Relaxed structures: Sb2Se2Te

Biaxial strain was applied to a sheet of Sb2Se2Te in its plane. Positive strain is tensile. Only the atoms relaxed in the strained cells.

A sheet of Sb2Se2Te, -1.6% biaxial strain in its plane, relaxed in LDA (VASP):
5
Lattice="3.9874 0 0 -1.9937 3.4532 0 0 0 19.9474" pbc="T T F"
Te 0 0 6.464
Sb 1.994 1.151 8.272
Se 0 2.302 10.106
Sb 0 0 11.952
Se 1.994 1.151 13.479

A sheet of Sb2Se2Te, -0.8% biaxial strain in its plane, relaxed in LDA (VASP):
5
Lattice="4.0199 0 0 -2.0099 3.4813 0 0 0 19.9474" pbc="T T F"
Te 0 0 6.493
Sb 2.01 1.16 8.288
Se 0 2.321 10.106
Sb 0 0 11.938
Se 2.01 1.16 13.45

A sheet of Sb2Se2Te, +0.8% biaxial strain in its plane, relaxed in LDA (VASP):
5
Lattice="4.0847 0 0 -2.0423 3.5374 0 0 0 19.9474" pbc="T T F"
Te 0 0 6.55
Sb 2.042 1.179 8.319
Se 0 2.358 10.105
Sb 0 0 11.91
Se 2.042 1.179 13.391

A sheet of Sb2Se2Te, +1.6% biaxial strain in its plane, relaxed in LDA (VASP):
5
Lattice="4.1171 0 0 -2.0586 3.5655 0 0 0 19.9474" pbc="T T F"
Te 0 0 6.579
Sb 2.059 1.189 8.335
Se 0 2.377 10.104
Sb 0 0 11.896
Se 2.059 1.189 13.361
